Cubic K2YRuO6 from first principles

K2YRuO6 was derived from K2LaRuO6 (Fm-3m) by replacing La by Y.

Method
The geometry is from r2SCAN (VASP, 520 eV cutoff) under symmetry constraints. Values from the machine-learned potential PET-OMAD-S follow a separate relaxation.

Computing times, on virtual CPUs of a shared AMD EPYC server
Method | k-points | One run
r2SCAN (VASP) | 6×6×6 | not given
r2SCAN+rVV10 (VASP) | 6×6×6 | not given
PET-OMAD-S | n/a | under 1 s on 1 CPU
PBEsol+DMFT (w2dynamics) | 10×10×10 | 13 min on 8 CPUs
One run is the wall time to compute the 10-atom cell from scratch, at fixed geometry with those k-points, plus any analysis of its bands, orbitals and charges, which differs between methods. DMFT's k-points and times are for primitive cells, which can have fewer atoms, and one run covers its bands and all the iterations of its loop.

The thermal expansion is from quasi-harmonic theory to first order, for the perfect crystal. Against 74 measured crystals, r2SCAN's mean coefficient was typically 10% off, and one time in ten 30% or more. PBEsol's was no worse, at 9% and 21%. The phonons were computed in supercells, with k-meshes of their own and a smearing of 0.3 eV. The learned potential's expansion is only a rough guide: typically 10% off PBEsol's, and at times a third or more. A metal's electrons add a small part, which the learned potential leaves out. The heat capacity is that of harmonic phonons and any free electrons at the static lattice, with the work of expansion. Against 65 measured crystals, the heat capacity in r2SCAN or PBEsol was typically 1.5% off, and one time in ten 5% or more.

Structure
The crystal is cubic, Fm-3m (No. 225), with a = 8.220 Å. Its sites are O 24e (0, 0, 0.271); K 8c (1/4, 1/4, 1/4); Ru 4b (0, 0, 1/2); Y 4a (0, 0, 0).

Properties
Formation energy (eV/atom): r2SCAN gives −1.984
Volume per atom (Å³): r2SCAN gives 13.89, PET-OMAD-S gives 13.68
Mean linear thermal expansion coefficient at 300 K (10⁻⁶/K): r2SCAN gives 6.08, PET-OMAD-S gives 7.03
Heat capacity at constant pressure at 300 K (J/(K·mol of atoms)): r2SCAN gives 20.6, PET-OMAD-S gives 20.5

It has no band gap in r2SCAN, and the states at the Fermi level are mainly Ru d and O p. The hybrid HSE06 in the program VASP has no result, as it failed a test of convergence. Dynamical mean-field theory (PBEsol+DMFT in w2dynamics; U = 4.8 eV and J = 0.62 eV on Ru d; a static U of 8 eV on O p) describes the paramagnet at 600 K. Such results depend on U and J, and some true Mott insulators stay metals. The paramagnet is a Fermi liquid. It has a mass enhancement of 1.2 and no large unscreened d moment.

Stability
At 0 K, r2SCAN finds no imaginary vibration at the zone centre.